Relaxed structures: LiScFe2O4

In LiScFe2O4, every Fe atom was replaced by Mn or Cu. Each began in the structure of LiScFe2O4, and the atoms and the lattice relaxed within its symmetry.

LiScMn2O4 (P4/mmm), held on the lattice of LiScFe2O4, spin-polarized, relaxed in PBE (VASP):
{"group": "P4/mmm", "cell": {"a": 3.759, "c": 5.793}, "sites": [["Li", "1d", 0.5, 0.5, 0.5], ["Mn", "2g", 0, 0, 0.2567], ["O", "4i", 0, 0.5, 0.2384], ["Sc", "1c", 0.5, 0.5, 0]]}
